Relaxed structures: LaBiSc2O6

Hydrostatic pressure was applied to LaBiSc2O6. The atoms and the lattice relaxed at each pressure.

LaBiSc2O6 (P3m1), at 2.5 GPa, relaxed in PBE (VASP):
{"group": "P3m1", "cell": {"a": 3.642, "c": 11.905}, "sites": [["Bi", "1b", "1/3", "2/3", 0.6067], ["La", "1b", "1/3", "2/3", 0.1087], ["O", "1a", 0, 0, 0.494], ["O", "1a", 0, 0, 0.9984], ["O", "1b", "1/3", "2/3", 0.34], ["O", "1b", "1/3", "2/3", 0.8428], ["O", "1c", "2/3", "1/3", 0.1919], ["O", "1c", "2/3", "1/3", 0.6916], ["Sc", "1c", "2/3", "1/3", 0.3622], ["Sc", "1c", "2/3", "1/3", 0.8637]]}

LaBiSc2O6 (P3m1), at 5 GPa, relaxed in PBE (VASP):
{"group": "P3m1", "cell": {"a": 3.629, "c": 11.749}, "sites": [["Bi", "1b", "1/3", "2/3", 0.6079], ["La", "1b", "1/3", "2/3", 0.1097], ["O", "1a", 0, 0, 0.4928], ["O", "1a", 0, 0, 0.9965], ["O", "1b", "1/3", "2/3", 0.3395], ["O", "1b", "1/3", "2/3", 0.8412], ["O", "1c", "2/3", "1/3", 0.1919], ["O", "1c", "2/3", "1/3", 0.6913], ["Sc", "1c", "2/3", "1/3", 0.3643], ["Sc", "1c", "2/3", "1/3", 0.8651]]}

LaBiSc2O6 (P3m1), at 7.5 GPa, relaxed in PBE (VASP):
{"group": "P3m1", "cell": {"a": 3.617, "c": 11.62}, "sites": [["Bi", "1b", "1/3", "2/3", 0.6087], ["La", "1b", "1/3", "2/3", 0.1104], ["O", "1a", 0, 0, 0.4918], ["O", "1a", 0, 0, 0.9951], ["O", "1b", "1/3", "2/3", 0.3392], ["O", "1b", "1/3", "2/3", 0.84], ["O", "1c", "2/3", "1/3", 0.1918], ["O", "1c", "2/3", "1/3", 0.6911], ["Sc", "1c", "2/3", "1/3", 0.3658], ["Sc", "1c", "2/3", "1/3", 0.8661]]}
